Relaxed structures: HgS

In HgS, one S atom in 16 was replaced by As, Se or I. All runs used one cell of 32 atoms, in which the atoms and the lattice relaxed.

As substituting for S in HgS (F-43m), 1 in 16, relaxed in PBEsol (Quantum ESPRESSO):
{"group": "I-43m", "cell": {"a": 11.785}, "sites": [["As", "2a", 0, 0, 0], ["Hg", "8c", 0.1244, 0.1244, 0.1244], ["Hg", "24g", 0.1237, 0.1237, 0.6276], ["S", "6b", 0, 0, 0.5], ["S", "24g", 0.0014, 0.2518, 0.2518]]}

I substituting for S in HgS (F-43m), 1 in 16, relaxed in PBEsol (Quantum ESPRESSO):
{"group": "I-43m", "cell": {"a": 11.891}, "sites": [["Hg", "8c", 0.1467, 0.1467, 0.1467], ["Hg", "24g", 0.122, 0.122, 0.6261], ["I", "2a", 0, 0, 0], ["S", "6b", 0, 0, 0.5], ["S", "24g", 0.001, 0.2534, 0.7466]]}
